Relaxed structures: AlB2N3

In AlB2N3, every Al atom was replaced by Sc, In or Sb. Each began in the structure of AlB2N3, and the atoms and the lattice relaxed within its symmetry.

SbB2N3 (Amm2), held on the lattice of AlB2N3, relaxed in rev-vdW-DF2 (VASP):
{"group": "Amm2", "cell": {"a": 6.32, "b": 2.674, "c": 14.391}, "sites": [["B", "2a", 0, 0, 0.6225], ["B", "2a", 0, 0, 0.9883], ["B", "2b", 0.5, 0, 0.4529], ["B", "2b", 0.5, 0, 0.8192], ["N", "2a", 0, 0, 0.0835], ["N", "2a", 0, 0, 0.4518], ["N", "2a", 0, 0, 0.7156], ["N", "2b", 0.5, 0, 0.2817], ["N", "2b", 0.5, 0, 0.5458], ["N", "2b", 0.5, 0, 0.9142], ["Sb", "2a", 0, 0, 0.3145], ["Sb", "2b", 0.5, 0, 0.1433]]}
